Relaxed structures: Mg10GeBi

Hydrostatic pressure was applied to Mg10GeBi. The atoms and the lattice relaxed at each pressure.

Mg10GeBi (C2), at 1.5 GPa, relaxed in PBE (VASP):
{"group": "C2", "cell": {"a": 10.865, "b": 5.428, "c": 9.459, "beta": 107.8}, "sites": [["Bi", "2b", 0, 0.5003, 0.5], ["Ge", "2a", 0, 0.9974, 0], ["Mg", "4c", 0.0001, 0.003, 0.6799], ["Mg", "4c", 0.0043, 0.4988, 0.8436], ["Mg", "4c", 0.2407, 0.8349, 0.2404], ["Mg", "4c", 0.2482, 0.3244, 0.0801], ["Mg", "4c", 0.249, 0.8401, 0.5842]]}

Mg10GeBi (C2), at 3 GPa, relaxed in PBE (VASP):
{"group": "C2", "cell": {"a": 10.753, "b": 5.37, "c": 9.364, "beta": 107.79}, "sites": [["Bi", "2b", 0, 0.4997, 0.5], ["Ge", "2a", 0, 0.9977, 0], ["Mg", "4c", 0.0001, 0.0027, 0.6796], ["Mg", "4c", 0.0041, 0.4984, 0.8435], ["Mg", "4c", 0.2408, 0.835, 0.2406], ["Mg", "4c", 0.2486, 0.3247, 0.0802], ["Mg", "4c", 0.2489, 0.8406, 0.5843]]}

Mg10GeBi (C2), at 4.5 GPa, relaxed in PBE (VASP):
{"group": "C2", "cell": {"a": 10.653, "b": 5.32, "c": 9.279, "beta": 107.77}, "sites": [["Bi", "2b", 0, 0.4993, 0.5], ["Ge", "2a", 0, 0.9981, 0], ["Mg", "4c", 0, 0.0024, 0.6794], ["Mg", "4c", 0.0039, 0.498, 0.8435], ["Mg", "4c", 0.2409, 0.835, 0.2407], ["Mg", "4c", 0.2488, 0.8409, 0.5844], ["Mg", "4c", 0.2489, 0.3249, 0.0803]]}
